Relaxed structures: BaSc2Se4O12

One point defect at a time was put into BaSc2Se4O12: O interstitial; Sc interstitial; Se interstitial. The perfect cell has 38 atoms. Its lattice was held, and the atoms relaxed.

BaSc2Se4O12 (P-1), relaxed in r2SCAN:
{"group": "P-1", "cell": {"a": 5.375, "b": 7.078, "c": 7.976, "alpha": 85.69, "beta": 89.46, "gamma": 85.08}, "sites": [["Ba", "1a", 0, 0, 0], ["O", "2i", 0.0236, 0.7119, 0.5721], ["O", "2i", 0.1605, 0.6426, 0.8935], ["O", "2i", 0.2458, 0.9361, 0.2996], ["O", "2i", 0.2746, 0.03, 0.6778], ["O", "2i", 0.2969, 0.4157, 0.2094], ["O", "2i", 0.4364, 0.2411, 0.8949], ["Sc", "1b", 0, 0, 0.5], ["Sc", "1e", 0.5, 0.5, 0], ["Se", "2i", 0.0069, 0.5479, 0.735], ["Se", "2i", 0.4771, 0.1991, 0.6869]]}

A neutral O interstitial in BaSc2Se4O12 (P-1), 38-atom cell, relaxed in r2SCAN:
39
Lattice="-4.7345 7.0731 -0.0662 -6.0145 -7.0237 0.0456 -5.3121 0.6835 7.9379" pbc="T T T"
Ba -5.608 -0.04 0.005
Ba -10.731 0.077 -0.005
O -6.656 -4.349 0.79
O -2.376 -1.666 0.838
O -5.978 2.576 0.823
O -7.934 -1.5 0.87
O -8.896 3.105 1.559
O -3.499 3.245 1.603
Se -5.751 -3.605 2.059
Se -5.113 3.345 2.102
O -4.111 -0.364 2.293
O -9.48 -0.12 2.393
Se -7.39 5.844 2.404
Se -8.109 -1.106 2.532
O -12.283 0.092 2.537
O -6.884 0.058 2.595
O -5.088 2.21 3.333
O -10.767 2.426 3.281
Sc -5.296 0.275 3.924
Sc -10.788 0.48 3.914
O -5.433 -1.681 4.506
O -10.746 -1.509 4.54
O -7.864 3.025 4.459
O -3.833 0.636 5.374
O -9.247 0.811 5.362
Se -8.728 -5.117 5.478
O -6.6 0.866 5.541
O -12.001 1.092 5.501
Se -7.954 1.829 5.519
Se -10.307 4.343 5.747
Se -11.003 -2.5 5.878
O -7.185 -2.459 6.253
O -12.486 -1.923 6.44
O -9.435 5.172 6.985
O -9.946 -1.83 7.061
O -13.63 2.346 7.075
O -8.071 2.369 7.096
Sc -13.708 -2.678 7.926
Sc -13.022 4.236 7.877

A neutral O interstitial in BaSc2Se4O12 (P-1), 38-atom cell, relaxed in PBEsol:
39
Lattice="-4.7036 7.0676 -0.1465 -5.9689 -7.0143 0.0726 -5.2353 0.6204 7.8666" pbc="T T T"
Ba -10.647 0.061 -0.053
Ba -5.537 -0.014 -0.007
O -6.635 -4.369 0.786
O -2.266 -1.695 0.822
O -7.783 -1.487 0.794
O -5.938 2.561 0.783
O -8.846 3.217 1.514
O -3.502 3.453 1.575
Se -5.77 -3.597 2.08
Se -5.122 3.349 2.097
O -4.094 -0.431 2.231
O -9.417 -0.139 2.291
Se -7.325 5.792 2.309
Se -8.029 -1.116 2.466
O -12.204 0.087 2.502
O -6.825 0.084 2.572
O -10.688 2.385 3.216
O -4.942 2.149 3.272
Sc -10.691 0.442 3.84
Sc -5.232 0.237 3.878
O -5.416 -1.718 4.429
O -10.62 -1.55 4.44
O -7.782 2.973 4.356
O -3.766 0.544 5.32
O -9.13 0.71 5.257
Se -7.878 1.788 5.443
Se -8.636 -5.168 5.473
O -6.482 0.869 5.522
O -11.859 1.049 5.461
Se -10.187 4.265 5.585
Se -10.838 -2.559 5.788
O -7.119 -2.619 6.183
O -12.37 -2.057 6.316
O -9.336 5.124 6.83
O -9.824 -1.85 6.999
O -13.57 2.293 6.993
O -8.088 2.337 7.02
Sc -12.895 4.166 7.747
Sc -13.581 -2.713 7.826

A neutral O interstitial in BaSc2Se4O12 (P-1), 38-atom cell, relaxed in HSE06:
39
Lattice="-4.7344 7.245 -0.1636 -5.9839 -7.1743 0.0818 -5.2533 0.6297 7.9064" pbc="T T T"
Ba -10.704 0.096 -0.059
Ba -5.583 -0.025 -0.006
O -6.677 -4.458 0.804
O -5.991 2.62 0.765
O -2.318 -1.78 0.892
O -7.849 -1.558 0.856
O -8.934 3.214 1.45
O -3.561 3.427 1.519
Se -5.785 -3.757 2.085
Se -5.15 3.347 2.066
O -4.076 -0.457 2.279
O -9.431 -0.164 2.322
Se -7.364 5.937 2.33
Se -8.072 -1.145 2.495
O -12.232 0.028 2.496
O -6.85 0.009 2.581
O -4.992 2.121 3.184
O -10.733 2.377 3.152
Sc -5.257 0.249 3.896
Sc -10.729 0.464 3.854
O -7.783 3.028 4.352
O -5.426 -1.678 4.539
O -10.658 -1.487 4.548
O -3.798 0.64 5.344
O -9.173 0.849 5.27
Se -7.9 1.872 5.442
Se -8.65 -5.286 5.485
O -6.545 0.928 5.516
O -11.944 1.083 5.453
Se -10.223 4.47 5.637
Se -10.869 -2.545 5.829
O -7.091 -2.593 6.283
O -12.372 -2.073 6.404
O -9.354 5.277 6.87
O -9.852 -1.899 7.038
O -13.586 2.396 6.954
O -8.075 2.451 6.985
Sc -12.957 4.273 7.775
Sc -13.625 -2.773 7.876

A neutral Sc interstitial in BaSc2Se4O12 (P-1), 38-atom cell, spin-polarized, relaxed in r2SCAN:
39
Lattice="-4.7345 7.0731 -0.0662 -6.0145 -7.0237 0.0456 -5.3121 0.6835 7.9379" pbc="T T T"
Sc -2.385 3.306 0.132
Ba -0.645 -0.046 0.212
O -7.788 -1.555 0.547
O -5.898 2.64 0.793
O -6.648 -4.484 0.984
O -2.702 -1.723 1.001
O -8.822 2.802 1.556
O -3.504 3.054 1.842
Se -5.126 3.446 2.099
Se -5.607 -3.868 2.232
O -9.512 -0.313 2.184
Se -8.105 -1.221 2.266
O -4.169 -0.209 2.47
O -6.901 -0.068 2.567
Se -7.606 5.794 2.577
O -6.301 6.868 2.667
O -10.556 2.126 3.419
O -5.498 2.439 3.402
Sc -5.444 0.503 3.983
Sc -10.741 0.083 4.116
O -10.139 -1.897 4.332
O -4.942 -1.321 5.014
Se -8.602 -4.747 5.194
O -9.79 -6.067 5.301
O -9.271 0.667 5.474
O -6.687 1.036 5.554
Se -8.144 1.919 5.574
Se -10.691 -2.79 5.698
O -11.921 -0.157 5.676
Se -10.247 4.633 6.115
Sc -13.663 -0.705 6.244
O -7.42 4.414 6.207
O -7.097 -1.966 6.429
O -12.915 2.349 6.827
O -9.912 -2.047 7.069
O -8.258 2.097 7.308
O -9.472 5.393 7.474
Ba -10.674 0.649 7.873
Sc -13.02 4.134 7.878

A neutral Sc interstitial in BaSc2Se4O12 (P-1), 38-atom cell, spin-polarized, relaxed in PBEsol:
39
Lattice="-4.7036 7.0676 -0.1465 -5.9689 -7.0143 0.0726 -5.2353 0.6204 7.8666" pbc="T T T"
Sc -2.365 3.311 0.104
Ba -0.588 0.01 0.214
O -7.745 -1.564 0.491
O -5.867 2.609 0.743
O -2.522 -1.718 0.927
O -6.579 -4.446 0.985
O -8.739 3.009 1.568
O -3.47 3.108 1.804
O -9.461 -0.272 2.125
Se -5.121 3.419 2.077
Se -8.076 -1.233 2.224
Se -5.611 -3.784 2.286
O -4.162 -0.318 2.368
Se -7.493 5.764 2.429
O -6.844 -0.096 2.531
O -12.228 -0.08 2.636
O -10.478 2.162 3.379
O -5.426 2.358 3.371
Sc -5.37 0.417 3.924
Sc -10.664 0.104 4.041
O -10.036 -1.88 4.233
O -4.833 -1.421 4.928
O -9.674 -6.159 5.234
Se -8.498 -4.821 5.225
O -9.228 0.672 5.414
O -6.605 0.902 5.509
Se -8.026 1.869 5.518
Se -10.576 -2.768 5.623
O -11.82 -0.223 5.599
Se -10.085 4.497 5.955
Sc -13.561 -0.795 6.135
O -7.338 4.309 6.087
O -7.021 -2.224 6.254
O -12.916 2.225 6.814
O -9.773 -2.04 7.001
O -8.142 2.03 7.262
O -9.401 5.338 7.331
Sc -12.888 4.081 7.736
Ba -10.604 0.599 7.769

A neutral Sc interstitial in BaSc2Se4O12 (P-1), 38-atom cell, spin-polarized, relaxed in HSE06:
39
Lattice="-4.7344 7.245 -0.1636 -5.9839 -7.1743 0.0818 -5.2533 0.6297 7.9064" pbc="T T T"
Sc -2.374 3.42 0.063
Ba -0.614 0.014 0.252
O -7.767 -1.597 0.531
O -5.913 2.706 0.739
O -6.62 -4.541 0.97
O -2.567 -1.787 0.993
O -8.835 3.03 1.502
O -3.532 3.185 1.726
O -9.446 -0.318 2.149
Se -5.154 3.432 2.079
Se -8.072 -1.259 2.23
Se -5.643 -3.974 2.275
O -4.118 -0.32 2.423
O -6.846 -0.14 2.526
Se -7.549 5.878 2.451
O -6.272 6.968 2.6
O -10.542 2.084 3.255
O -5.389 2.308 3.3
Sc -5.384 0.4 3.954
Sc -10.691 0.09 4.073
O -10.048 -1.878 4.332
O -4.909 -1.433 4.955
O -9.732 -6.31 5.349
Se -8.596 -4.953 5.257
O -9.255 0.753 5.432
O -6.653 0.934 5.513
Se -8.041 1.906 5.521
Se -10.588 -2.766 5.683
O -11.851 -0.169 5.653
Se -10.153 4.707 5.984
O -7.385 4.504 6.123
Sc -13.585 -0.77 6.184
O -7.034 -2.201 6.354
O -12.982 2.373 6.798
O -9.796 -2.07 7.048
O -8.137 2.128 7.23
O -9.451 5.543 7.317
Ba -10.626 0.66 7.821
Sc -12.947 4.2 7.764

A neutral Se interstitial in BaSc2Se4O12 (P-1), 38-atom cell, relaxed in r2SCAN:
39
Lattice="-4.7345 7.0731 -0.0662 -6.0145 -7.0237 0.0456 -5.3121 0.6835 7.9379" pbc="T T T"
Sc -8.358 -3.506 0.049
Sc -3.096 -3.488 0.066
O -7.769 -1.562 0.735
O -6.029 2.823 0.804
O -6.764 -4.52 0.949
O -2.84 -1.616 0.961
O -8.956 2.755 1.488
O -3.567 3.319 1.637
Se -5.73 -3.815 2.126
Se -5.177 3.617 2.061
Se -7.869 -1.231 2.431
O -9.332 -0.369 2.435
O -12.054 -0.046 2.404
O -3.915 0.232 2.397
Se -2.738 -0.988 2.545
O -6.755 0.052 2.508
O -10.609 2.247 3.39
O -5.4 2.571 3.366
Sc -5.304 0.616 3.921
Sc -10.644 0.247 3.95
O -5.125 -1.411 4.358
O -10.866 -1.656 4.614
O -9.822 -6.164 5.385
Se -8.483 -5.12 5.441
O -9.123 0.549 5.409
Se -9.564 4.489 5.425
O -11.965 0.814 5.482
Se -8.003 1.846 5.462
O -6.492 1.105 5.649
Se -7.748 -1.777 5.679
O -11.2 3.897 5.706
Se -10.987 -2.728 5.905
O -12.655 -2.62 6.21
O -9.248 5.283 6.894
O -13.35 2.346 7.045
O -8.351 2.353 7.07
O -10.33 -1.903 7.267
Ba -15.718 0.793 7.897
Ba -10.673 0.82 7.919

A neutral Se interstitial in BaSc2Se4O12 (P-1), 38-atom cell, relaxed in PBEsol:
39
Lattice="-4.7036 7.0676 -0.1465 -5.9689 -7.0143 0.0726 -5.2353 0.6204 7.8666" pbc="T T T"
Ba -5.376 0.073 -0.008
Sc -8.243 -3.545 0.062
O -7.733 -1.592 0.667
O -5.965 2.682 0.699
O -2.352 -1.58 0.801
O -6.568 -4.508 0.939
O -8.705 3.167 1.45
O -3.492 3.244 1.608
Se -5.14 3.422 2.019
Se -5.606 -3.666 2.109
O -9.322 -0.381 2.347
O -3.973 -0.159 2.288
Se -7.268 5.949 2.306
Se -7.883 -1.306 2.391
O -12.03 0.139 2.435
O -6.717 -0.057 2.499
O -5.269 2.292 3.277
O -10.337 2.351 3.3
Sc -5.23 0.341 3.899
Sc -10.557 0.367 3.868
O -5.061 -1.704 4.399
O -10.97 -1.488 4.571
O -8.942 0.532 5.247
O -3.66 0.62 5.226
Se -8.493 -5.116 5.385
Se -7.819 1.894 5.412
Se -7.807 -1.408 5.495
O -11.754 1.06 5.461
Se -9.735 4.234 5.486
O -6.313 1.134 5.578
Se -10.845 -2.68 5.771
O -11.502 4.017 5.785
O -6.556 4.182 6.051
O -13.51 2.408 6.877
O -9.223 5.094 6.868
O -8.217 2.231 7.053
O -10.259 -1.915 7.209
Sc -8.192 -2.768 7.778
Ba -15.685 0.647 7.79
